Relaxed structures: MoP

Hydrostatic pressure was applied to MoP. The atoms and the lattice relaxed at each pressure.

MoP (P-6m2), at 2.5 GPa, relaxed in PBE (VASP):
{"group": "P-6m2", "cell": {"a": 3.227, "c": 3.187}, "sites": [["Mo", "1e", "2/3", "1/3", 0], ["P", "1b", 0, 0, 0.5]]}

MoP (P-6m2), at 5 GPa, relaxed in PBE (VASP):
{"group": "P-6m2", "cell": {"a": 3.213, "c": 3.181}, "sites": [["Mo", "1e", "2/3", "1/3", 0], ["P", "1b", 0, 0, 0.5]]}

MoP (P-6m2), at 10 GPa, relaxed in PBE (VASP):
{"group": "P-6m2", "cell": {"a": 3.187, "c": 3.168}, "sites": [["Mo", "1e", "2/3", "1/3", 0], ["P", "1b", 0, 0, 0.5]]}
